Crystal record: MgSn2Cd2S5 (Imm2)

MgSn2Cd2S5 was modelled from MgPb2Hg2S5 (Imm2; itself made from PbS by substitution) by replacing Hg by Cd, then replacing Pb by Sn.

PBEsol: plane-wave DFT (VASP), gave the structure
SevenNet-l3i5: machine-learned potential, relaxed for itself

Computing times, on virtual CPUs of a shared server
Method | k-points | One run
PBEsol (VASP) | 8×8×8 | 4.7 min on 2 CPUs
SevenNet-l3i5 | n/a | under 1 s on 1 CPU
One run is the wall time to compute the 10-atom cell from scratch, at fixed geometry with those k-points, plus any analysis of its bands, orbitals and charges, which differs between methods.

The density of states is a broadened average over interpolated bands, and can be 20% or more from the value at the Fermi level itself. The formation energy's elemental references include the S8 molecule.

{"space_group": "Imm2 (No. 44)", "abc_angstrom": [3.874, 5.533, 19.498], "angles": [90, 90, 90], "sites": [["Mg", "2a", 0, 0, 0.3999], ["S", "2b", 0.5, 0, 0.4953], ["S", "2b", 0, 0.5, 0.3946], ["S", "2b", 0.5, 0, 0.3123], ["S", "2b", 0, 0.5, 0.1996], ["S", "2b", 0.5, 0, 0.1014], ["Cd", "2a", 0, 0, 0.7988], ["Cd", "2a", 0, 0, 0.5983], ["Sn", "2a", 0, 0, 0.9968], ["Sn", "2a", 0, 0, 0.203]]}

At 0 K, SevenNet-l3i5 finds no imaginary vibration in a supercell of 80 atoms.

Property | Method and value
Formation energy (eV/atom) | PBEsol gives −0.655, SevenNet-l3i5 gives −0.619
Volume per atom (Å³) | PBEsol gives 20.90, SevenNet-l3i5 gives 21.76
Bulk modulus (GPa) | SevenNet-l3i5 gives 60
Density of states at E_F (states/eV per atom) | PBEsol gives 0.13

It has no band gap in PBEsol, and the states at the Fermi level are mainly S p, Cd s and Sn s.